Relaxed structures: TiSi2O6

In TiSi2O6, a fraction x of the Si atoms was replaced by Sn. Every composition used one cell of 9 atoms with 2 of these sites, and the atoms and the lattice relaxed.

TiSnSiO6 (P1), relaxed in PBEsol (VASP):
9
Lattice="0.5259 -2.2103 4.7013 -0.0531 3.0038 5.1453 -5.2624 0.6632 -0.1844" pbc="T T T"
O -1.829 0.091 2.465
O -4.281 -0.153 3.932
Ti -4.961 1.393 4.458
O -1.085 0.181 5.704
O -4.003 2.192 5.733
Si -1.258 -0.497 7.171
Sn -3.484 1.902 7.592
O -2.615 0.13 7.863
O 0.094 -0.166 8.094

TiSn2O6 (C2), relaxed in r2SCAN (our DFT code):
{"group": "C2", "cell": {"a": 10.057, "b": 4.004, "c": 6.143, "beta": 112.01}, "sites": [["O", "4c", 0.0032, 0.676, 0.7192], ["O", "4c", 0.152, 0.2088, 0.0804], ["O", "4c", 0.1964, 0.19, 0.5794], ["Sn", "4c", 0.1733, 0.6895, 0.6188], ["Ti", "2a", 0, 0.4714, 0]]}
